Relaxed structures: HfB2

In HfB2, every B atom was replaced by C, P or Ga. Each began in the structure of HfB2, and the atoms and the lattice relaxed within its symmetry.

HfC2 (P6/mmm), unstable to distortion according to a learned potential, relaxed in r2SCAN (our DFT code) (doubtful):
{"group": "P6/mmm", "cell": {"a": 3.239, "c": 3.195}, "sites": [["C", "2d", "1/3", "2/3", 0.5], ["Hf", "1a", 0, 0, 0]]}

HfC2 (P6/mmm), unstable to distortion according to a learned potential, relaxed in rMS-RPBEl (VASP):
{"group": "P6/mmm", "cell": {"a": 3.241, "c": 3.182}, "sites": [["C", "2d", "1/3", "2/3", 0.5], ["Hf", "1a", 0, 0, 0]]}

HfC2 (P6/mmm), unstable to distortion according to a learned potential, relaxed in r2SCAN+SOC (our DFT code):
{"group": "P6/mmm", "cell": {"a": 3.238, "c": 3.194}, "sites": [["C", "2d", "1/3", "2/3", 0.5], ["Hf", "1a", 0, 0, 0]]}

HfC2 (P6/mmm), unstable to distortion according to a learned potential, relaxed in HSE06 (our DFT code):
{"group": "P6/mmm", "cell": {"a": 3.198, "c": 3.217}, "sites": [["C", "2d", "1/3", "2/3", 0.5], ["Hf", "1a", 0, 0, 0]]}

HfC2 (P6/mmm), unstable to distortion according to a learned potential, relaxed in HISS (our DFT code):
{"group": "P6/mmm", "cell": {"a": 3.178, "c": 3.211}, "sites": [["C", "2d", "1/3", "2/3", 0.5], ["Hf", "1a", 0, 0, 0]]}

HfC2 (P6/mmm), unstable to distortion according to a learned potential, relaxed in rev-vdW-DF2 (CP2K):
{"group": "P6/mmm", "cell": {"a": 3.224, "c": 3.184}, "sites": [["C", "2d", "1/3", "2/3", 0.5], ["Hf", "1a", 0, 0, 0]]}

HfP2 (P6/mmm), unstable to distortion according to a learned potential, relaxed in r2SCAN (our DFT code):
{"group": "P6/mmm", "cell": {"a": 4.093, "c": 3.315}, "sites": [["Hf", "1a", 0, 0, 0], ["P", "2d", "1/3", "2/3", 0.5]]}

HfP2 (P6/mmm), unstable to distortion according to a learned potential, relaxed in LDA (GPAW):
{"group": "P6/mmm", "cell": {"a": 4.071, "c": 3.216}, "sites": [["Hf", "1a", 0, 0, 0], ["P", "2d", "1/3", "2/3", 0.5]]}

HfP2 (P6/mmm), unstable to distortion according to a learned potential, relaxed in rMS-RPBEl (VASP):
{"group": "P6/mmm", "cell": {"a": 4.123, "c": 3.255}, "sites": [["Hf", "1a", 0, 0, 0], ["P", "2d", "1/3", "2/3", 0.5]]}

HfP2 (P6/mmm), unstable to distortion according to a learned potential, relaxed in r2SCAN+SOC (our DFT code):
{"group": "P6/mmm", "cell": {"a": 4.094, "c": 3.311}, "sites": [["Hf", "1a", 0, 0, 0], ["P", "2d", "1/3", "2/3", 0.5]]}

HfP2 (P6/mmm), unstable to distortion according to a learned potential, relaxed in HSE06 (our DFT code):
{"group": "P6/mmm", "cell": {"a": 4.097, "c": 3.293}, "sites": [["Hf", "1a", 0, 0, 0], ["P", "2d", "1/3", "2/3", 0.5]]}

HfP2 (P6/mmm), unstable to distortion according to a learned potential, relaxed in HISS (our DFT code):
{"group": "P6/mmm", "cell": {"a": 4.07, "c": 3.297}, "sites": [["Hf", "1a", 0, 0, 0], ["P", "2d", "1/3", "2/3", 0.5]]}

HfP2 (P6/mmm), unstable to distortion according to a learned potential, relaxed in rev-vdW-DF2 (CP2K):
{"group": "P6/mmm", "cell": {"a": 4.149, "c": 3.252}, "sites": [["Hf", "1a", 0, 0, 0], ["P", "2d", "1/3", "2/3", 0.5]]}

HfGa2 (P6/mmm), unstable to distortion according to a learned potential, relaxed in r2SCAN (our DFT code):
{"group": "P6/mmm", "cell": {"a": 4.072, "c": 3.597}, "sites": [["Ga", "2d", "1/3", "2/3", 0.5], ["Hf", "1a", 0, 0, 0]]}

HfGa2 (P6/mmm), unstable to distortion according to a learned potential, relaxed in LDA (GPAW):
{"group": "P6/mmm", "cell": {"a": 4.058, "c": 3.493}, "sites": [["Ga", "2d", "1/3", "2/3", 0.5], ["Hf", "1a", 0, 0, 0]]}

HfGa2 (P6/mmm), unstable to distortion according to a learned potential, relaxed in rMS-RPBEl (VASP):
{"group": "P6/mmm", "cell": {"a": 4.104, "c": 3.556}, "sites": [["Ga", "2d", "1/3", "2/3", 0.5], ["Hf", "1a", 0, 0, 0]]}

HfGa2 (P6/mmm), unstable to distortion according to a learned potential, relaxed in r2SCAN+SOC (our DFT code):
{"group": "P6/mmm", "cell": {"a": 4.071, "c": 3.596}, "sites": [["Ga", "2d", "1/3", "2/3", 0.5], ["Hf", "1a", 0, 0, 0]]}

HfGa2 (P6/mmm), unstable to distortion according to a learned potential, relaxed in HSE06 (our DFT code):
{"group": "P6/mmm", "cell": {"a": 4.092, "c": 3.603}, "sites": [["Ga", "2d", "1/3", "2/3", 0.5], ["Hf", "1a", 0, 0, 0]]}

HfGa2 (P6/mmm), unstable to distortion according to a learned potential, relaxed in HISS (our DFT code):
{"group": "P6/mmm", "cell": {"a": 4.062, "c": 3.606}, "sites": [["Ga", "2d", "1/3", "2/3", 0.5], ["Hf", "1a", 0, 0, 0]]}

HfGa2 (P6/mmm), unstable to distortion according to a learned potential, relaxed in rev-vdW-DF2 (CP2K):
{"group": "P6/mmm", "cell": {"a": 4.112, "c": 3.581}, "sites": [["Ga", "2d", "1/3", "2/3", 0.5], ["Hf", "1a", 0, 0, 0]]}

HfC2 (P6/mmm), held on the lattice of HfB2, relaxed in rMS-RPBEl (VASP):
{"group": "P6/mmm", "cell": {"a": 3.138, "c": 3.484}, "sites": [["C", "2d", "1/3", "2/3", 0.5], ["Hf", "1a", 0, 0, 0]]}

HfC2 (P6/mmm), held on the lattice of HfB2, relaxed in r2SCAN+SOC (our DFT code):
{"group": "P6/mmm", "cell": {"a": 3.135, "c": 3.476}, "sites": [["C", "2d", "1/3", "2/3", 0.5], ["Hf", "1a", 0, 0, 0]]}

HfC2 (P6/mmm), held on the lattice of HfB2, relaxed in HSE06 (our DFT code):
{"group": "P6/mmm", "cell": {"a": 3.135, "c": 3.476}, "sites": [["C", "2d", "1/3", "2/3", 0.5], ["Hf", "1a", 0, 0, 0]]}

HfC2 (P6/mmm), held on the lattice of HfB2, relaxed in HISS (our DFT code):
{"group": "P6/mmm", "cell": {"a": 3.126, "c": 3.466}, "sites": [["C", "2d", "1/3", "2/3", 0.5], ["Hf", "1a", 0, 0, 0]]}

HfC2 (P6/mmm), held on the lattice of HfB2, relaxed in rev-vdW-DF2 (CP2K):
{"group": "P6/mmm", "cell": {"a": 3.134, "c": 3.478}, "sites": [["C", "2d", "1/3", "2/3", 0.5], ["Hf", "1a", 0, 0, 0]]}
